Relaxed structures from a DFT study of CdTe (F-43m)

They can include metastable forms, forms that only their symmetry keeps from distorting, and reference structures, such as a clean host or a free molecule. Many lattices were held, and may come from another functional.

The perfect crystal (CdTe), relaxed in r2SCAN with the lattice free:
{"group": "F-43m", "cell": {"a": 6.561}, "sites": [["Cd", "4a", 0, 0, 0], ["Te", "4d", 0.25, 0.25, 0.75]]}

The perfect crystal (CdTe), relaxed in PBEsol with the lattice free:
{"group": "F-43m", "cell": {"a": 6.495}, "sites": [["Cd", "4a", 0, 0, 0], ["Te", "4d", 0.25, 0.25, 0.75]]}
